Crystal record: K3Li2VF9 (Amm2)

The starting structure is that of K3MgCu2F9 (P4/mmm), with Mg replaced by V, and Cu replaced by Li.

VASP relaxed the atoms and the lattice in PBE+U, with PBE PAW potentials (Li_sv, F, K_sv, V_pv), a 520 eV cutoff, Gaussian smearing of 0.05 eV, U = 3.25 eV on V d and 6×6×2 k-points along the computed cell's own vectors. r2SCAN was run once at that geometry, with no U, from the same starting spins. The spins are collinear and spin–orbit coupling is left out, so no moment has an orbital part. An atom's moment is the part within a sphere round it, so the atoms' moments needn't add up to the cell's. In a test, such moments on V to Ni lay typically 0.2 to 0.4 μB from measured ordered moments.

Computing times, on virtual CPUs of a shared Intel Xeon server
Method | k-points | Work | Runs | Total CPU time
PBE+U (VASP) | 6×6×2 | 1 cell of 15 atoms, relaxed | 13 | 17 h
r2SCAN (VASP) | 6×6×2 | 1 cell of 15 atoms, fixed geometry | 1 | 8.8 h
A total includes any relaxation, mostly from another method's geometry, and further runs for band edges, spin states, other properties or references, whose cells and meshes can differ.

The atoms moved far, or the cell changed much in shape, as it relaxed. So its bonds may not be those of the starting structure. The relaxed crystal lies within 0.1 Å of the higher symmetry Cmmm. In a test of crystals so near a higher symmetry, about one in twenty had stopped over 1 meV per atom short of its minimum. In a metal, r2SCAN tends to overstate moments. The PBE+U formation energy is against the pure elements, each relaxed by the same method but with no U on V. It includes the fitted corrections of Wang et al. (2021) that the Materials Project uses: −0.462 eV for each F and −1.700 eV for each V. In a test on known compounds, such values lay typically 0.05 eV per atom from measured enthalpies, and over 0.18 in one case of ten. It doesn't show whether the crystal is stable against other compounds.

Property | Method and value
Net spin moment of the 15-atom cell | PBE+U gives 1.00 μB, r2SCAN gives 1.00 μB
Formation energy | PBE+U gives −2.978 eV/atom
Volume | PBE+U gives 15.07 Å³ per atom

In PBE+U the state given has parallel spins, and no gap or one of under 0.1 eV. Its spins started with sizes of 3 μB on V. The crystal was relaxed from a start with parallel spins. No other order was tried, so the true one is left open. While the symmetry was kept, the lowest of these states had partly filled d levels and no gap. So it was relaxed again with no symmetry, which lets the d orbitals fill otherwise. That lowered it by 15 meV per atom, and gave the structure and values here. The orders weren't compared again. Any distortions of under 0.02 Å were then averaged out. The crystal started in the space group P4/mmm and ended in Amm2. That change may belong to this one state at 0 K, and need not be seen in a sample.

The crystal is orthorhombic (Amm2). Its 15-atom cell in POSCAR format:
K3Li2VF9
1.0
3.9567 -0.0878 0
-0.0879 3.9567 0
0.0001 -0.0001 14.45
Li F K V
2 9 3 1
Direct
0.5014 0.4989 0.3715
0.5014 0.4989 0.6265
0.499 0.9966 0.999
0.5013 0.9989 0.3376
0.5013 0.9989 0.6604
0.4992 0.4968 0.8693
0.4992 0.4968 0.1287
0.5014 0.4989 0.499
0.9991 0.4966 0.999
0.0013 0.4989 0.3376
0.0013 0.4989 0.6604
0.0012 0.9988 0.7753
0.0012 0.9988 0.2227
0.0014 0.9989 0.499
0.499 0.4966 0.999

Spin moments in μB, in the same order of atoms:
PBE+U: 0.00 0.00 0.01 −0.16 −0.16 −0.02 −0.02 −0.02 0.01 −0.16 −0.16 0.00 0.00 0.00 1.65
r2SCAN: 0.00 0.00 0.01 −0.15 −0.15 −0.01 −0.01 −0.01 0.02 −0.15 −0.15 0.00 0.00 0.00 1.57